Relaxed structures: Cs2ZnSi

In Cs2ZnSi, a fraction x of the Si atoms was replaced by Sn. Every composition used one cell of 8 atoms with 2 of these sites, and the atoms and the lattice relaxed.

Cs2ZnSi (Cmcm), relaxed in AM05 (Quantum ESPRESSO):
{"group": "Cmcm", "cell": {"a": 11.524, "b": 7.844, "c": 6.595}, "sites": [["Cs", "8g", 0.166, 0.3459, 0.25], ["Si", "4c", 0, 0.2136, 0.75], ["Zn", "4a", 0, 0, 0]]}

Cs2ZnSi (Cmcm), relaxed in SCAN (VASP):
{"group": "Cmcm", "cell": {"a": 11.587, "b": 7.883, "c": 6.605}, "sites": [["Cs", "8g", 0.1658, 0.3483, 0.25], ["Si", "4c", 0, 0.211, 0.75], ["Zn", "4a", 0, 0, 0]]}

Cs2ZnSi (Cmcm), relaxed in MS-B86bl (VASP):
{"group": "Cmcm", "cell": {"a": 11.892, "b": 8.21, "c": 6.687}, "sites": [["Cs", "8g", 0.1652, 0.3434, 0.25], ["Si", "4c", 0, 0.2065, 0.75], ["Zn", "4a", 0, 0, 0]]}

Cs2ZnSi (Cmcm), relaxed in HISS (our DFT code):
{"group": "Cmcm", "cell": {"a": 11.623, "b": 7.968, "c": 6.632}, "sites": [["Cs", "8g", 0.1652, 0.3495, 0.25], ["Si", "4c", 0, 0.2109, 0.75], ["Zn", "4a", 0, 0, 0]]}

Cs2ZnSi (Cmcm), relaxed in LDA (CP2K):
{"group": "Cmcm", "cell": {"a": 11.238, "b": 7.562, "c": 6.511}, "sites": [["Cs", "8g", 0.1664, 0.3455, 0.25], ["Si", "4c", 0, 0.2197, 0.75], ["Zn", "4a", 0, 0, 0]]}

Cs4Zn2SnSi (Amm2), relaxed in PBEsol (our DFT code):
{"group": "Amm2", "cell": {"a": 6.707, "b": 11.644, "c": 7.95}, "sites": [["Cs", "4d", 0, 0.1693, 0.3536], ["Cs", "4e", 0.5, 0.1623, 0.6666], ["Si", "2a", 0, 0, 0.7647], ["Sn", "2b", 0.5, 0, 0.2169], ["Zn", "4c", 0.225, 0, 0.9889]]}

Cs4Zn2SnSi (Amm2), relaxed in r2SCAN (our DFT code):
{"group": "Amm2", "cell": {"a": 6.85, "b": 11.876, "c": 8.07}, "sites": [["Cs", "4d", 0, 0.1684, 0.3538], ["Cs", "4e", 0.5, 0.1617, 0.6658], ["Si", "2a", 0, 0, 0.7724], ["Sn", "2b", 0.5, 0, 0.2105], ["Zn", "4c", 0.2258, 0, 0.9889]]}

Cs4Zn2SnSi (Amm2), relaxed in AM05 (Quantum ESPRESSO):
{"group": "Amm2", "cell": {"a": 6.799, "b": 11.788, "c": 8.029}, "sites": [["Cs", "4d", 0, 0.1686, 0.3521], ["Cs", "4e", 0.5, 0.1619, 0.6683], ["Si", "2a", 0, 0, 0.7687], ["Sn", "2b", 0.5, 0, 0.213], ["Zn", "4c", 0.2255, 0, 0.9888]]}

Cs4Zn2SnSi (Amm2), relaxed in SCAN (VASP):
{"group": "Amm2", "cell": {"a": 6.805, "b": 11.845, "c": 8.068}, "sites": [["Cs", "4d", 0, 0.1686, 0.3551], ["Cs", "4e", 0.5, 0.1618, 0.6681], ["Si", "2a", 0, 0, 0.7696], ["Sn", "2b", 0.5, 0, 0.2083], ["Zn", "4c", 0.2241, 0, 0.9878]]}

Cs4Zn2SnSi (Amm2), relaxed in MS-B86bl (VASP):
{"group": "Amm2", "cell": {"a": 6.951, "b": 12.14, "c": 8.285}, "sites": [["Cs", "4d", 0, 0.1682, 0.3503], ["Cs", "4e", 0.5, 0.1613, 0.6687], ["Si", "2a", 0, 0, 0.7758], ["Sn", "2b", 0.5, 0, 0.2055], ["Zn", "4c", 0.224, 0, 0.9903]]}

Cs4Zn2SnSi (Amm2), relaxed in HISS (our DFT code):
{"group": "Amm2", "cell": {"a": 6.842, "b": 11.88, "c": 8.163}, "sites": [["Cs", "4d", 0, 0.1677, 0.356], ["Cs", "4e", 0.5, 0.1613, 0.6632], ["Si", "2a", 0, 0, 0.7734], ["Sn", "2b", 0.5, 0, 0.2109], ["Zn", "4c", 0.2277, 0, 0.9886]]}

Cs4Zn2SnSi (Amm2), relaxed in LDA (CP2K):
{"group": "Amm2", "cell": {"a": 6.665, "b": 11.458, "c": 7.768}, "sites": [["Cs", "4d", 0, 0.1691, 0.3513], ["Cs", "4e", 0.5, 0.1627, 0.6689], ["Si", "2a", 0, 0, 0.7624], ["Sn", "2b", 0.5, 0, 0.2184], ["Zn", "4c", 0.2253, 0, 0.9894]]}

Cs2ZnSn (Cmcm), relaxed in PBEsol (our DFT code):
{"group": "Cmcm", "cell": {"a": 11.854, "b": 8.14, "c": 6.916}, "sites": [["Cs", "8g", 0.1654, 0.3379, 0.25], ["Sn", "4c", 0, 0.2344, 0.75], ["Zn", "4a", 0, 0, 0]]}

Cs2ZnSn (Cmcm), relaxed in r2SCAN (our DFT code):
{"group": "Cmcm", "cell": {"a": 12.083, "b": 8.258, "c": 7.077}, "sites": [["Cs", "8g", 0.1645, 0.3384, 0.25], ["Sn", "4c", 0, 0.2273, 0.75], ["Zn", "4a", 0, 0, 0]]}

Cs2ZnSn (Cmcm), relaxed in SCAN (VASP):
{"group": "Cmcm", "cell": {"a": 12.036, "b": 8.197, "c": 7.091}, "sites": [["Cs", "8g", 0.1649, 0.3363, 0.25], ["Sn", "4c", 0, 0.2268, 0.75], ["Zn", "4a", 0, 0, 0]]}

Cs2ZnSn (Cmcm), relaxed in HISS (our DFT code):
{"group": "Cmcm", "cell": {"a": 12.097, "b": 8.377, "c": 7.043}, "sites": [["Cs", "8g", 0.1643, 0.3421, 0.25], ["Sn", "4c", 0, 0.2266, 0.75], ["Zn", "4a", 0, 0, 0]]}
